Computed properties of Ga4Te3Se (Pm)

This crystal was built from GaSe (R3m) by replacing 75% of the Se by Te in an ordered pattern.

Method
rVV10: plane-wave DFT (our DFT code), gave the structure
HSE06+D3(BJ): hybrid DFT (VASP), at the rVV10 geometry
HISS+SOC: hybrid DFT (our DFT code), at the rVV10 geometry

Computing times, on virtual CPUs of a shared AMD EPYC server
Method | k-points | One run
rVV10 (our DFT code) | 7×4×4 | 1.7 min on 1 CPU
r2SCAN+D3(BJ) (GPAW) | 7×4×4 | not given
MS-B86bl (VASP) | 7×4×4 | not given
HISS+SOC (our DFT code) | 4×3×2 | 4.5 min on 4 CPUs
HSE06+D3(BJ) (VASP) | 4×3×2 | not given
G0W0@PBEsol (VASP) | 5×3×2 | not given
evGW0@r2SCAN (VASP) | 4×2×2 | not given
One run is the wall time to compute the 8-atom cell from scratch, at fixed geometry with those k-points, plus any analysis of its bands, orbitals and charges, which differs between methods.

HISS is a doubly range-separated hybrid on PBE, with exact exchange only at middle range. The geometry comes from the rVV10 functional, which tends to make lattice constants too large, by up to about 3%. A review of the runs doubts the band gap from G0W0@PBEsol (VASP), as a single step from semilocal orbitals may not be sound here.

Structure
{"space_group": "Pm (No. 6)", "abc_angstrom": [7.085, 4.1, 8.641], "angles": [90, 105.73, 90], "sites": [["Ga", "1a", 0.0003, 0, 0.9924], ["Ga", "1b", 0.4955, 0.5, 0.996], ["Ga", "1b", 0.5882, 0.5, 0.2942], ["Ga", "1a", 0.1066, 0, 0.2901], ["Te", "1b", 0.7779, 0.5, 0.8397], ["Te", "1a", 0.2819, 0, 0.8356], ["Se", "1a", 0.4735, 0, 0.4261], ["Te", "1b", 0.9825, 0.5, 0.445]]}

Stability
At 0 K, rVV10 finds no imaginary vibration at the zone centre. Its rVV10 energy of mixing from GaSe and GaTe in the R3m structure is +13 meV/atom.

Properties
Property | Method and value
Band gap (eV) | rVV10 gives 0.11, HSE06+D3(BJ) gives 0.78, HISS+SOC gives 0.88
Formation energy (eV/atom) | rVV10 gives −0.375
Volume per atom (Å³) | rVV10 gives 30.20
Bulk modulus (GPa) | rVV10 gives 27
Shear modulus (GPa) | rVV10 gives 15

The machine-learned potential PET-OMAD-S+D3(BJ) disagrees on the volume per atom, giving 26.67 Å³.